Relaxed structures: Zr5SiSb3

In Zr5SiSb3, a fraction x of the Si atoms was replaced by As. Every composition used one cell of 18 atoms with 2 of these sites, and the atoms and the lattice relaxed.

Zr5AsSb3 (P63/mcm), relaxed in LDA (Quantum ESPRESSO):
{"group": "P6_3/mcm", "cell": {"a": 8.497, "c": 5.818}, "sites": [["As", "2b", 0, 0, 0], ["Sb", "6g", 0, 0.3946, 0.75], ["Zr", "4d", "1/3", "2/3", 0], ["Zr", "6g", 0, 0.2636, 0.25]]}
